Relaxed structures: CdZn2STe2

A uniaxial stress strained CdZn2STe2 along [001]. Positive strain is tensile. Indices refer to the conventional cell of the ordered crystal (I-4m2). The atoms and the rest of the lattice relaxed, so that the only stress is the imposed one.

CdZn2STe2 (I-4m2), relaxed in vdW-DF-C09 (SIESTA):
{"group": "I-4m2", "cell": {"a": 4.22, "c": 17.883}, "sites": [["Cd", "2a", 0, 0, 0], ["S", "2c", 0, 0.5, 0.25], ["Te", "4f", 0, 0.5, 0.6003], ["Zn", "4e", 0, 0, 0.314]]}

CdZn2STe2 (I-4m2), -3% uniaxial strain along [001], relaxed in HSE06 (our DFT code):
{"group": "I-4m2", "cell": {"a": 4.319, "c": 17.632}, "sites": [["Cd", "2a", 0, 0, 0], ["S", "2c", 0, 0.5, 0.25], ["Te", "4f", 0, 0.5, 0.5996], ["Zn", "4e", 0, 0, 0.3152]]}

CdZn2STe2 (I-4m2), -3% uniaxial strain along [001], relaxed in PBEsol (our DFT code):
{"group": "I-4m2", "cell": {"a": 4.267, "c": 17.417}, "sites": [["Cd", "2a", 0, 0, 0], ["S", "2c", 0, 0.5, 0.25], ["Te", "4f", 0, 0.5, 0.6001], ["Zn", "4e", 0, 0, 0.3147]]}

CdZn2STe2 (I-4m2), -3% uniaxial strain along [001], relaxed in r2SCAN (our DFT code):
{"group": "I-4m2", "cell": {"a": 4.301, "c": 17.577}, "sites": [["Cd", "2a", 0, 0, 0], ["S", "2c", 0, 0.5, 0.25], ["Te", "4f", 0, 0.5, 0.6004], ["Zn", "4e", 0, 0, 0.3147]]}

CdZn2STe2 (I-4m2), -3% uniaxial strain along [001], relaxed in vdW-DF-C09 (SIESTA):
{"group": "I-4m2", "cell": {"a": 4.27, "c": 17.35}, "sites": [["Cd", "2a", 0, 0, 0], ["S", "2c", 0, 0.5, 0.25], ["Te", "4f", 0, 0.5, 0.6009], ["Zn", "4e", 0, 0, 0.3129]]}

CdZn2STe2 (I-4m2), -1.5% uniaxial strain along [001], relaxed in HSE06 (our DFT code):
{"group": "I-4m2", "cell": {"a": 4.294, "c": 17.905}, "sites": [["Cd", "2a", 0, 0, 0], ["S", "2c", 0, 0.5, 0.25], ["Te", "4f", 0, 0.5, 0.5993], ["Zn", "4e", 0, 0, 0.3155]]}

CdZn2STe2 (I-4m2), -1.5% uniaxial strain along [001], relaxed in PBEsol (our DFT code):
{"group": "I-4m2", "cell": {"a": 4.242, "c": 17.686}, "sites": [["Cd", "2a", 0, 0, 0], ["S", "2c", 0, 0.5, 0.25], ["Te", "4f", 0, 0.5, 0.5998], ["Zn", "4e", 0, 0, 0.315]]}

CdZn2STe2 (I-4m2), -1.5% uniaxial strain along [001], relaxed in r2SCAN (our DFT code):
{"group": "I-4m2", "cell": {"a": 4.276, "c": 17.849}, "sites": [["Cd", "2a", 0, 0, 0], ["S", "2c", 0, 0.5, 0.25], ["Te", "4f", 0, 0.5, 0.6001], ["Zn", "4e", 0, 0, 0.315]]}

CdZn2STe2 (I-4m2), -1.5% uniaxial strain along [001], relaxed in vdW-DF-C09 (SIESTA):
{"group": "I-4m2", "cell": {"a": 4.246, "c": 17.618}, "sites": [["Cd", "2a", 0, 0, 0], ["S", "2c", 0, 0.5, 0.25], ["Te", "4f", 0, 0.5, 0.6006], ["Zn", "4e", 0, 0, 0.3135]]}

CdZn2STe2 (I-4m2), +1.5% uniaxial strain along [001], relaxed in HSE06 (our DFT code):
{"group": "I-4m2", "cell": {"a": 4.246, "c": 18.45}, "sites": [["Cd", "2a", 0, 0, 0], ["S", "2c", 0, 0.5, 0.25], ["Te", "4f", 0, 0.5, 0.5988], ["Zn", "4e", 0, 0, 0.3161]]}

CdZn2STe2 (I-4m2), +1.5% uniaxial strain along [001], relaxed in PBEsol (our DFT code):
{"group": "I-4m2", "cell": {"a": 4.194, "c": 18.225}, "sites": [["Cd", "2a", 0, 0, 0], ["S", "2c", 0, 0.5, 0.25], ["Te", "4f", 0, 0.5, 0.5994], ["Zn", "4e", 0, 0, 0.3156]]}

CdZn2STe2 (I-4m2), +1.5% uniaxial strain along [001], relaxed in r2SCAN (our DFT code):
{"group": "I-4m2", "cell": {"a": 4.228, "c": 18.393}, "sites": [["Cd", "2a", 0, 0, 0], ["S", "2c", 0, 0.5, 0.25], ["Te", "4f", 0, 0.5, 0.5996], ["Zn", "4e", 0, 0, 0.3156]]}

CdZn2STe2 (I-4m2), +1.5% uniaxial strain along [001], relaxed in vdW-DF-C09 (SIESTA):
{"group": "I-4m2", "cell": {"a": 4.194, "c": 18.155}, "sites": [["Cd", "2a", 0, 0, 0], ["S", "2c", 0, 0.5, 0.25], ["Te", "4f", 0, 0.5, 0.6], ["Zn", "4e", 0, 0, 0.3143]]}

CdZn2STe2 (I-4m2), +3% uniaxial strain along [001], relaxed in HSE06 (our DFT code):
{"group": "I-4m2", "cell": {"a": 4.224, "c": 18.723}, "sites": [["Cd", "2a", 0, 0, 0], ["S", "2c", 0, 0.5, 0.25], ["Te", "4f", 0, 0.5, 0.5986], ["Zn", "4e", 0, 0, 0.3164]]}

CdZn2STe2 (I-4m2), +3% uniaxial strain along [001], relaxed in PBEsol (our DFT code):
{"group": "I-4m2", "cell": {"a": 4.17, "c": 18.494}, "sites": [["Cd", "2a", 0, 0, 0], ["S", "2c", 0, 0.5, 0.25], ["Te", "4f", 0, 0.5, 0.5991], ["Zn", "4e", 0, 0, 0.3159]]}

CdZn2STe2 (I-4m2), +3% uniaxial strain along [001], relaxed in r2SCAN (our DFT code):
{"group": "I-4m2", "cell": {"a": 4.205, "c": 18.664}, "sites": [["Cd", "2a", 0, 0, 0], ["S", "2c", 0, 0.5, 0.25], ["Te", "4f", 0, 0.5, 0.5994], ["Zn", "4e", 0, 0, 0.3159]]}

CdZn2STe2 (I-4m2), +3% uniaxial strain along [001], relaxed in vdW-DF-C09 (SIESTA):
{"group": "I-4m2", "cell": {"a": 4.167, "c": 18.423}, "sites": [["Cd", "2a", 0, 0, 0], ["S", "2c", 0, 0.5, 0.25], ["Te", "4f", 0, 0.5, 0.5999], ["Zn", "4e", 0, 0, 0.3146]]}

CdZn2STe2 (I-4m2), +3% uniaxial strain along [001], other dimensions held, relaxed in HSE06 (our DFT code):
{"group": "I-4m2", "cell": {"a": 4.27, "c": 18.723}, "sites": [["Cd", "2a", 0, 0, 0], ["S", "2c", 0, 0.5, 0.25], ["Te", "4f", 0, 0.5, 0.5986], ["Zn", "4e", 0, 0, 0.3165]]}

CdZn2STe2 (I-4m2), +3% uniaxial strain along [001], other dimensions held, relaxed in PBEsol (our DFT code):
{"group": "I-4m2", "cell": {"a": 4.218, "c": 18.494}, "sites": [["Cd", "2a", 0, 0, 0], ["S", "2c", 0, 0.5, 0.25], ["Te", "4f", 0, 0.5, 0.5991], ["Zn", "4e", 0, 0, 0.316]]}

CdZn2STe2 (I-4m2), +3% uniaxial strain along [001], other dimensions held, relaxed in r2SCAN (our DFT code):
{"group": "I-4m2", "cell": {"a": 4.252, "c": 18.664}, "sites": [["Cd", "2a", 0, 0, 0], ["S", "2c", 0, 0.5, 0.25], ["Te", "4f", 0, 0.5, 0.5994], ["Zn", "4e", 0, 0, 0.316]]}

CdZn2STe2 (I-4m2), +3% uniaxial strain along [001], other dimensions held, relaxed in vdW-DF-C09 (SIESTA):
{"group": "I-4m2", "cell": {"a": 4.22, "c": 18.423}, "sites": [["Cd", "2a", 0, 0, 0], ["S", "2c", 0, 0.5, 0.25], ["Te", "4f", 0, 0.5, 0.5998], ["Zn", "4e", 0, 0, 0.3148]]}
